Relaxed structures: KSrBrI2

The amount of S in KSrBrI2 was varied, by putting it in place of one Br atom in cells of 30 and 20 atoms. In each cell the atoms and the lattice relaxed.

KSrBrI2 (Cmcm), relaxed in PBEsol:
{"group": "Cmcm", "cell": {"a": 4.679, "b": 15.178, "c": 11.078}, "sites": [["Br", "4c", 0, 0.0778, 0.25], ["I", "8f", 0, 0.3579, 0.0607], ["K", "4c", 0, 0.2704, 0.75], ["Sr", "4a", 0, 0, 0]]}

S substituting for Br in KSrBrI2 (Cmcm), 16.7% S, spin-polarized, relaxed in HSE06:
{"group": "Amm2", "cell": {"a": 11.222, "b": 14.311, "c": 15.605}, "sites": [["Br", "2b", 0.5, 0, 0.4102], ["Br", "4d", 0, 0.1696, 0.7547], ["Br", "4e", 0.5, 0.166, 0.9099], ["I", "4c", 0.19, 0, 0.9724], ["I", "4c", 0.3093, 0, 0.6937], ["I", "8f", 0.1898, 0.1682, 0.4734], ["I", "8f", 0.3077, 0.1657, 0.1943], ["K", "2a", 0, 0, 0.6053], ["K", "2b", 0.5, 0, 0.0619], ["K", "4d", 0, 0.1621, 0.1035], ["K", "4e", 0.5, 0.1666, 0.56], ["S", "2a", 0, 0, 0.2622], ["Sr", "4c", 0.2469, 0, 0.3347], ["Sr", "8f", 0.2498, 0.1669, 0.8329]]}

S substituting for Br in KSrBrI2 (Cmcm), 16.7% S, spin-polarized, relaxed in PBEsol:
{"group": "Amm2", "cell": {"a": 11.01, "b": 14.026, "c": 15.24}, "sites": [["Br", "2b", 0.5, 0, 0.4107], ["Br", "4d", 0, 0.1687, 0.7531], ["Br", "4e", 0.5, 0.1661, 0.9113], ["I", "4c", 0.1897, 0, 0.9744], ["I", "4c", 0.3104, 0, 0.6908], ["I", "8f", 0.1886, 0.1689, 0.476], ["I", "8f", 0.3092, 0.1652, 0.1921], ["K", "2a", 0, 0, 0.6024], ["K", "2b", 0.5, 0, 0.0635], ["K", "4d", 0, 0.1605, 0.1036], ["K", "4e", 0.5, 0.166, 0.5613], ["S", "2a", 0, 0, 0.261], ["Sr", "4c", 0.245, 0, 0.335], ["Sr", "8f", 0.2497, 0.1667, 0.8327]]}

S substituting for Br in KSrBrI2 (Cmcm), 16.7% S, spin-polarized, relaxed in r2SCAN:
{"group": "Amm2", "cell": {"a": 11.187, "b": 14.222, "c": 15.463}, "sites": [["Br", "2b", 0.5, 0, 0.4114], ["Br", "4d", 0, 0.1694, 0.7539], ["Br", "4e", 0.5, 0.166, 0.9106], ["I", "4c", 0.1892, 0, 0.9735], ["I", "4c", 0.3105, 0, 0.6917], ["I", "8f", 0.1887, 0.1685, 0.4751], ["I", "8f", 0.3093, 0.1654, 0.1927], ["K", "2a", 0, 0, 0.6031], ["K", "2b", 0.5, 0, 0.0633], ["K", "4d", 0, 0.1617, 0.1028], ["K", "4e", 0.5, 0.1668, 0.5618], ["S", "2a", 0, 0, 0.262], ["Sr", "4c", 0.2469, 0, 0.335], ["Sr", "8f", 0.2499, 0.1668, 0.8326]]}

S substituting for Br in KSrBrI2 (Cmcm), 25% S, spin-polarized, relaxed in HSE06:
20
Lattice="-2.3815 7.8215 0 9.5303 0.0012 0 -4.7651 -0.0006 -11.206" pbc="T T T"
Sr 0.003 0.008 -11.174
I -2.398 2.178 -10.535
I 2.397 2.181 -10.53
K -4.718 4.231 -8.405
K -0.052 4.217 -8.405
Br 2.377 6.591 -8.405
S -2.373 6.737 -8.405
I -2.398 2.178 -6.274
I 2.397 2.181 -6.279
Sr 0.003 0.008 -5.635
Sr 2.38 7.816 -5.6
I -0.008 5.639 -4.959
I 4.776 5.647 -4.961
Br 0.002 1.203 -2.804
Br 4.767 1.203 -2.799
K 2.384 3.551 -2.805
K 7.149 3.552 -2.798
I 0.011 5.646 -0.642
I 4.757 5.639 -0.644
Sr 7.145 7.817 -0.003

S substituting for Br in KSrBrI2 (Cmcm), 25% S, spin-polarized, relaxed in PBEsol:
20
Lattice="-2.3377 7.636 0 9.3517 0.0002 0 -4.6758 -0.0001 -10.9626" pbc="T T T"
Sr 0.006 0.008 -10.892
I -2.357 2.166 -10.3
I 2.357 2.178 -10.289
K -4.611 4.126 -8.222
K -0.068 4.108 -8.222
Br 2.331 6.402 -8.222
S -2.332 6.49 -8.222
I 2.357 2.178 -6.155
I -2.357 2.166 -6.143
Sr 0.006 0.008 -5.552
Sr 4.67 0.001 -5.477
I -0.016 5.473 -4.83
I 4.693 5.484 -4.827
Br 0.001 1.188 -2.757
Br 4.676 1.188 -2.725
K 2.338 3.484 -2.746
K 7.014 3.484 -2.736
I 0.017 5.484 -0.654
I 4.66 5.473 -0.652
Sr 9.346 0.001 -0.004

S substituting for Br in KSrBrI2 (Cmcm), 25% S, spin-polarized, relaxed in r2SCAN:
20
Lattice="-2.3682 7.7433 0 9.4752 0.0008 0 -4.7376 -0.0004 -11.17" pbc="T T T"
Sr 0.004 0.005 -11.134
I -2.382 2.181 -10.49
I 2.382 2.189 -10.483
K -4.687 4.176 -8.377
K -0.052 4.155 -8.377
Br 2.362 6.511 -8.377
S -2.361 6.639 -8.377
I -2.382 2.181 -6.265
I 2.382 2.189 -6.272
Sr 0.004 0.005 -5.621
Sr 2.365 7.74 -5.582
I -0.008 5.555 -4.927
I 4.747 5.563 -4.926
Br 0.001 1.201 -2.797
Br 4.739 1.201 -2.788
K 2.369 3.543 -2.797
K 7.107 3.543 -2.788
I 0.01 5.563 -0.659
I 4.729 5.556 -0.658
Sr 7.103 7.741 -0.003
